Hexagonal Ti10Co3Sb3 from first principles

The starting structure is that of Zr10Al3Sb3 (P-62m), with Al replaced by Co, and Zr replaced by Ti.

VASP relaxed the atoms and the lattice in PBE, with PBE PAW potentials (Ti_pv, Co, Sb), a 520 eV cutoff, Gaussian smearing of 0.1 eV and 4×4×5 k-points along the computed cell's own vectors. The spins are collinear and spin–orbit coupling is left out, so no moment has an orbital part. An atom's moment is the part within a sphere round it, so the atoms' moments needn't add up to the cell's.

Computing times, on virtual CPUs of a shared Intel Xeon server
Method | k-points | Work | Runs | Total CPU time
PBE (VASP) | 4×4×5 | 1 cell of 16 atoms, relaxed | 4 | 54 min
A total includes any relaxation, mostly from another method's geometry, and further runs for band edges, spin states, other properties or references, whose cells and meshes can differ.

The PBE formation energy is against the pure elements, each relaxed by the same method, and has no fitted corrections. In a test on known compounds, such values lay typically 0.05 eV per atom from measured enthalpies, and over 0.18 in one case of ten. It doesn't show whether the crystal is stable against other compounds.

The crystal is hexagonal, P-62m (No. 189), with a = 7.729 Å, c = 5.119 Å. These and the sites are of the conventional cell, and the computed one has 16 atoms.

Element | Site | Position | Spin moment in PBE (μB)
Ti | 4h | 1/3, 2/3, 0.2746 | 0.00
Ti | 3g | 0, 0.2246, 1/2 | 0.00
Ti | 3f | 0, 0.7680, 0 | 0.00
Co | 3g | 0, 0.6204, 1/2 | 0.00
Sb | 3f | 0, 0.4050, 0 | 0.00

Property | Method and value
Net spin moment of the 16-atom cell | PBE gives 0.00 μB
Formation energy | PBE gives −0.289 eV/atom
Volume | PBE gives 16.55 Å³ per atom

In PBE the state given has no atom with a moment of 0.1 μB or more, and no gap or one of under 0.1 eV. Its spins started with sizes of 2.5 μB on Co. The crystal was first relaxed from a start with parallel spins, and one other pattern of signs was then tried at that geometry. That ended with much the same moments as the first. An order that wasn't tried may lie lower. The relaxation kept the symmetry of the atoms and their starting spins. Any distortions of under 0.02 Å were then averaged out.